Relaxed structures: Mo2Co2NiSi4

In Mo2Co2NiSi4, every Co atom was replaced by Fe, Ru, Pd or Ir. Each began in the structure of Mo2Co2NiSi4, and the atoms and the lattice relaxed within its symmetry.

Mo2Ir2NiSi4 (P3m1), held on the lattice of Mo2Co2NiSi4, relaxed in PBEsol (VASP):
{"group": "P3m1", "cell": {"a": 3.746, "c": 9.959}, "sites": [["Ir", "1a", 0, 0, 0.0064], ["Ir", "1c", "2/3", "1/3", 0.6807], ["Mo", "1b", "1/3", "2/3", 0.5656], ["Mo", "1c", "2/3", "1/3", 0.412], ["Ni", "1b", "1/3", "2/3", 0.309], ["Si", "1a", 0, 0, 0.2507], ["Si", "1a", 0, 0, 0.7676], ["Si", "1b", "1/3", "2/3", 0.0958], ["Si", "1c", "2/3", "1/3", 0.9123]]}
